Relaxed structures: Co3Pt2Cu3

A uniaxial stress strained Co3Pt2Cu3 along [001]. Positive strain is tensile. The atoms and the rest of the lattice relaxed, so that the only stress is the imposed one.

Co3Pt2Cu3 (P-4m2), +0.75% uniaxial strain along [001], spin-polarized, relaxed in PBEsol (VASP):
{"group": "P-4m2", "cell": {"a": 3.631, "c": 7.327}, "sites": [["Co", "1b", 0.5, 0.5, 0], ["Co", "2g", 0, 0.5, 0.2438], ["Cu", "1c", 0.5, 0.5, 0.5], ["Cu", "2g", 0, 0.5, 0.7511], ["Pt", "1a", 0, 0, 0], ["Pt", "1d", 0, 0, 0.5]]}

Co3Pt2Cu3 (P-4m2), +1.5% uniaxial strain along [001], spin-polarized, relaxed in PBEsol (VASP):
{"group": "P-4m2", "cell": {"a": 3.621, "c": 7.381}, "sites": [["Co", "1b", 0.5, 0.5, 0], ["Co", "2g", 0, 0.5, 0.2437], ["Cu", "1c", 0.5, 0.5, 0.5], ["Cu", "2g", 0, 0.5, 0.7511], ["Pt", "1a", 0, 0, 0], ["Pt", "1d", 0, 0, 0.5]]}

Co3Pt2Cu3 (P-4m2), +2.25% uniaxial strain along [001], spin-polarized, relaxed in PBEsol (VASP):
{"group": "P-4m2", "cell": {"a": 3.611, "c": 7.436}, "sites": [["Co", "1b", 0.5, 0.5, 0], ["Co", "2g", 0, 0.5, 0.2436], ["Cu", "1c", 0.5, 0.5, 0.5], ["Cu", "2g", 0, 0.5, 0.7511], ["Pt", "1a", 0, 0, 0], ["Pt", "1d", 0, 0, 0.5]]}

Co3Pt2Cu3 (P-4m2), +2.25% uniaxial strain along [001], other dimensions held, spin-polarized, relaxed in PBEsol (VASP):
{"group": "P-4m2", "cell": {"a": 3.642, "c": 7.436}, "sites": [["Co", "1b", 0.5, 0.5, 0], ["Co", "2g", 0, 0.5, 0.2432], ["Cu", "1c", 0.5, 0.5, 0.5], ["Cu", "2g", 0, 0.5, 0.7512], ["Pt", "1a", 0, 0, 0], ["Pt", "1d", 0, 0, 0.5]]}
